Relaxed structures: BiInSe2Te

Sheets with different numbers of (0001) layers were taken from layered BiInSe2Te, stacked as in the bulk. Indices refer to the conventional cell of the ordered crystal (R3m). Each sheet stands free in vacuum, and its atoms and in-plane lattice relaxed.

A sheet of BiInSe2Te (R3m), 1 layer, relaxed in PBE+D3(BJ) (VASP):
5
Lattice="4.1297 0 0 -2.0648 3.5764 0 0 0 19.9557" pbc="T T F"
Se 0 2.384 6.471
In 2.065 1.192 7.762
Te 0 0 9.754
Bi 0 2.384 11.917
Se 2.065 1.192 13.488

A sheet of BiInSe2Te (R3m), 2 layers, relaxed in PBE+D3(BJ) (VASP):
10
Lattice="4.1432 0 0 -2.0716 3.5881 0 0 0 29.4368" pbc="T T F"
Se 0 2.392 6.469
In 2.072 1.196 7.754
Te 0 0 9.739
Bi 0 2.392 11.89
Se 2.072 1.196 13.454
Se 0 0 15.987
In 0 2.392 17.271
Te 2.072 1.196 19.248
Bi 0 0 21.408
Se 0 2.392 22.969

A sheet of BiInSe2Te (R3m), 3 layers, relaxed in PBE+D3(BJ) (VASP):
15
Lattice="4.1467 0 0 -2.0734 3.5912 0 0 0 38.9178" pbc="T T F"
Se 0 2.394 6.464
In 2.073 1.197 7.747
Te 0 0 9.732
Bi 0 2.394 11.883
Se 2.073 1.197 13.445
Se 0 0 15.974
In 0 2.394 17.256
Te 2.073 1.197 19.229
Bi 0 0 21.382
Se 0 2.394 22.942
Se 2.073 1.197 25.479
In 0 0 26.761
Te 0 2.394 28.738
Bi 2.073 1.197 30.9
Se 0 0 32.458
